Relaxed structures: Sr8MgIn2

Films of Sr8MgIn2 were cut with (001) or (010) faces. Each has the bulk's composition, and bare surfaces. Indices refer to the conventional cell of the ordered crystal (Immm). The in-plane lattice was held at the bulk's, and all atoms relaxed.

Sr8MgIn2 (Immm), relaxed in PBEsol:
{"group": "Immm", "cell": {"a": 5.666, "b": 9.623, "c": 16.107}, "sites": [["In", "4j", 0, 0.5, 0.1967], ["Mg", "2b", 0, 0.5, 0.5], ["Sr", "4g", 0, 0.322, 0], ["Sr", "4i", 0, 0, 0.1395], ["Sr", "8l", 0, 0.2106, 0.339]]}

Sr8MgIn2 (Immm), relaxed in r2SCAN+D3(BJ):
{"group": "Immm", "cell": {"a": 5.705, "b": 9.676, "c": 16.284}, "sites": [["In", "4j", 0, 0.5, 0.1981], ["Mg", "2b", 0, 0.5, 0.5], ["Sr", "4g", 0, 0.3232, 0], ["Sr", "4i", 0, 0, 0.1403], ["Sr", "8l", 0, 0.2095, 0.3404]]}

The (001) surface of Sr8MgIn2 (Immm), 16.1 Å film, relaxed in r2SCAN:
22
Lattice="9.7539 0 0 0 5.7367 0 0 0 27.39" pbc="T T F"
Sr 1.9 0 6.649
Sr 7.853 0 6.649
In 0 2.868 6.75
Sr 4.877 2.868 7.06
Mg 4.877 0 9.342
Sr 1.809 2.868 9.522
Sr 7.944 2.868 9.522
Sr 4.877 2.868 11.853
Sr 2.083 0 12.242
Sr 7.671 0 12.242
In 0 2.868 12.783
In 4.877 0 14.607
Sr 2.794 2.868 15.148
Sr 6.96 2.868 15.148
Sr 0 0 15.537
Sr 3.068 0 17.868
Sr 6.686 0 17.868
Mg 0 2.868 18.048
Sr 0 0 20.33
In 4.877 0 20.64
Sr 2.976 2.868 20.741
Sr 6.777 2.868 20.741

The (001) surface of Sr8MgIn2 (Immm), 16.1 Å film, relaxed in PBEsol:
22
Lattice="9.623 0 0 0 5.6659 0 0 0 27.39" pbc="T T F"
Sr 1.89 0 6.827
Sr 7.733 0 6.827
In 0 2.833 6.879
Sr 4.812 2.833 7.212
Mg 4.812 0 9.455
Sr 1.777 2.833 9.628
Sr 7.846 2.833 9.628
Sr 4.812 2.833 11.896
Sr 2.048 0 12.264
Sr 7.575 0 12.264
In 0 2.833 12.821
In 4.812 0 14.569
Sr 2.763 2.833 15.126
Sr 6.86 2.833 15.126
Sr 0 0 15.494
Sr 3.034 0 17.762
Sr 6.589 0 17.762
Mg 0 2.833 17.935
Sr 0 0 20.178
In 4.812 0 20.511
Sr 2.922 2.833 20.563
Sr 6.701 2.833 20.563

The (001) surface of Sr8MgIn2 (Immm), 16.1 Å film, relaxed in r2SCAN+D3(BJ):
22
Lattice="9.6772 0 0 0 5.7055 0 0 0 27.39" pbc="T T F"
Sr 1.894 0 6.7
Sr 7.783 0 6.7
In 0 2.853 6.792
Sr 4.839 2.853 7.098
Mg 4.839 0 9.38
Sr 1.795 2.853 9.559
Sr 7.882 2.853 9.559
Sr 4.839 2.853 11.88
Sr 2.069 0 12.243
Sr 7.608 0 12.243
In 0 2.853 12.793
In 4.839 0 14.597
Sr 2.769 2.853 15.147
Sr 6.908 2.853 15.147
Sr 0 0 15.51
Sr 3.043 0 17.831
Sr 6.634 0 17.831
Mg 0 2.853 18.01
Sr 0 0 20.292
In 4.839 0 20.598
Sr 2.945 2.853 20.69
Sr 6.733 2.853 20.69

The (010) surface of Sr8MgIn2 (Immm), 9.6 Å film, relaxed in r2SCAN:
22
Lattice="16.4886 0 0 0 5.7367 0 0 0 21.8632" pbc="T T F"
Sr 0 0 4.855
Sr 2.208 2.868 6.864
Sr 14.28 2.868 6.864
Sr 6.016 2.868 8.368
Sr 10.473 2.868 8.368
In 3.502 0 8.519
In 12.987 0 8.519
Mg 8.244 0 9.137
Sr 0 0 9.41
Sr 2.734 2.868 10.595
Sr 13.755 2.868 10.595
Sr 5.51 0 11.268
Sr 10.978 0 11.268
Sr 8.244 2.868 12.453
Mg 0 2.868 12.726
In 4.742 2.868 13.345
In 11.746 2.868 13.345
Sr 2.228 0 13.495
Sr 14.26 0 13.495
Sr 6.036 0 14.999
Sr 10.453 0 14.999
Sr 8.244 2.868 17.008

The (010) surface of Sr8MgIn2 (Immm), 9.6 Å film, relaxed in PBEsol:
22
Lattice="16.1071 0 0 0 5.6659 0 0 0 21.8632" pbc="T T F"
Sr 0 0 5.026
Sr 2.159 2.833 6.925
Sr 13.948 2.833 6.925
Sr 5.873 2.833 8.434
Sr 10.234 2.833 8.434
In 3.437 0 8.542
In 12.67 0 8.542
Mg 8.054 0 9.123
Sr 0 0 9.39
Sr 2.653 2.833 10.599
Sr 13.454 2.833 10.599
Sr 5.4 0 11.264
Sr 10.707 0 11.264
Sr 8.054 2.833 12.473
Mg 0 2.833 12.74
In 4.617 2.833 13.321
In 11.49 2.833 13.321
Sr 2.18 0 13.429
Sr 13.927 0 13.429
Sr 5.895 0 14.939
Sr 10.212 0 14.939
Sr 8.054 2.833 16.837

The (010) surface of Sr8MgIn2 (Immm), 9.6 Å film, relaxed in r2SCAN+D3(BJ):
22
Lattice="16.2783 0 0 0 5.7055 0 0 0 21.8632" pbc="T T F"
Sr 0 0 4.843
Sr 2.191 2.853 6.859
Sr 14.088 2.853 6.859
Sr 5.947 2.853 8.372
Sr 10.331 2.853 8.372
In 3.483 0 8.516
In 12.796 0 8.516
Mg 8.139 0 9.107
Sr 0 0 9.379
Sr 2.679 2.853 10.588
Sr 13.599 2.853 10.588
Sr 5.46 0 11.275
Sr 10.818 0 11.275
Sr 8.139 2.853 12.484
Mg 0 2.853 12.757
In 4.657 2.853 13.347
In 11.622 2.853 13.347
Sr 2.192 0 13.492
Sr 14.086 0 13.492
Sr 5.949 0 15.004
Sr 10.33 0 15.004
Sr 8.139 2.853 17.02
